Relaxed structures: Ga3Al2P3As2

The amount of Mg in Ga3Al2P3As2 was varied, by putting it in place of one Al atom (next to 2 As and 2 P) in cells of 30 and 20 atoms. In each cell the atoms and the lattice relaxed.

Mg substituting for Al (next to 2 As and 2 P) in Ga3Al2P3As2 (Cm), 16.7% Mg, relaxed in r2SCAN (VASP):
30
Lattice="6.5451 -5.8729 0.0052 6.5451 5.8729 0.0052 -4.7533 0 8.3815" pbc="T T T"
As 7.177 -3.86 1.317
As 7.108 0 1.276
As 7.177 3.86 1.317
Ga 3.028 -1.972 1.613
Ga 9.53 0 1.609
Ga 3.028 1.972 1.613
As 3.62 -3.923 2.945
As 3.62 3.923 2.945
As 3.589 0 2.95
Ga 6.018 -3.901 3.449
Ga 5.976 0 3.446
Ga 6.018 3.901 3.449
P 6.55 -1.942 4.693
P 0.052 0 4.652
P 6.55 1.942 4.693
Al 2.36 -3.931 5.061
Al 2.374 0 5.085
Al 2.36 3.931 5.061
P -3.488 0 6.18
P 2.95 -1.977 6.282
P 2.95 1.977 6.282
Ga 5.291 -1.951 6.721
Ga -1.19 0 6.672
Ga 5.291 1.951 6.721
P -0.597 -1.96 7.911
P 5.839 0 7.911
P -0.597 1.96 7.911
Al 1.746 -1.97 8.337
Mg 8.282 0 8.297
Al 1.746 1.97 8.337

Mg substituting for Al (next to 2 As and 2 P) in Ga3Al2P3As2 (Cm), 16.7% Mg, relaxed in PBEsol (VASP):
30
Lattice="6.5408 -5.8611 0.0066 6.5408 5.8611 0.0066 -4.7484 0 8.3694" pbc="T T T"
As 7.176 -3.86 1.325
As 7.104 0 1.284
As 7.176 3.86 1.325
Ga 3.032 -1.969 1.605
Ga 9.525 0 1.606
Ga 3.032 1.969 1.605
As 3.623 -3.916 2.938
As 3.589 0 2.942
As 3.623 3.916 2.938
Ga 5.97 0 3.45
Ga 6.016 -3.894 3.455
Ga 6.016 3.894 3.455
P 6.541 -1.937 4.693
P 0.051 0 4.65
P 6.541 1.937 4.693
Al 2.356 -3.924 5.051
Al 2.373 0 5.08
Al 2.356 3.924 5.051
P -3.476 0 6.17
P 2.953 -1.975 6.275
P 2.953 1.975 6.275
Ga 5.284 -1.946 6.712
Ga -1.185 0 6.665
Ga 5.284 1.946 6.712
P -0.598 -1.958 7.893
P 5.832 0 7.898
P -0.598 1.958 7.893
Al 1.744 -1.969 8.328
Mg 8.274 0 8.278
Al 1.744 1.969 8.328

Mg substituting for Al (next to 2 As and 2 P) in Ga3Al2P3As2 (Cm), 25% Mg, relaxed in r2SCAN (VASP):
20
Lattice="-6.5512 -1.9375 -0.0251 0.0045 -7.7647 -0.002 1.8175 1.9422 8.4937" pbc="T T T"
As -5.907 -3.936 1.331
As -5.934 -7.7 1.35
Ga -3.525 -7.754 1.612
Ga -3.498 -3.896 1.596
As -2.923 -1.953 2.947
As -2.916 -5.813 2.978
Ga -0.53 -5.801 3.517
Ga -0.525 -1.961 3.497
P 0.045 -0.001 4.716
P 0.024 -3.878 4.78
Al -4.162 -5.823 5.111
Al -4.162 -1.938 5.077
P -3.507 -0.013 6.224
P -3.578 -3.866 6.342
Ga -1.215 0.014 6.748
Ga -1.235 -3.886 6.804
P -0.689 -5.826 7.997
P -0.582 -1.93 7.998
Mg 1.762 -5.819 8.369
Al 1.765 -1.938 8.424

Mg substituting for Al (next to 2 As and 2 P) in Ga3Al2P3As2 (Cm), 25% Mg, relaxed in PBEsol (VASP):
20
Lattice="-6.5454 -1.9326 -0.027 0.0039 -7.7436 -0.0024 1.8184 1.9375 8.4888" pbc="T T T"
As -5.898 -3.92 1.337
As -5.929 -7.684 1.358
Ga -3.52 -7.729 1.609
Ga -3.487 -3.887 1.583
As -2.915 -1.949 2.937
As -2.909 -5.794 2.972
Ga -0.529 -5.783 3.525
Ga -0.525 -1.954 3.5
P 0.041 -0.001 4.718
P 0.02 -3.865 4.784
Al -4.16 -5.805 5.105
Al -4.159 -1.937 5.066
P -3.496 -0.015 6.215
P -3.569 -3.855 6.339
Ga -1.213 0.011 6.744
Ga -1.235 -3.877 6.799
P -0.691 -5.812 7.99
P -0.581 -1.926 7.984
Mg 1.76 -5.802 8.356
Al 1.765 -1.932 8.42
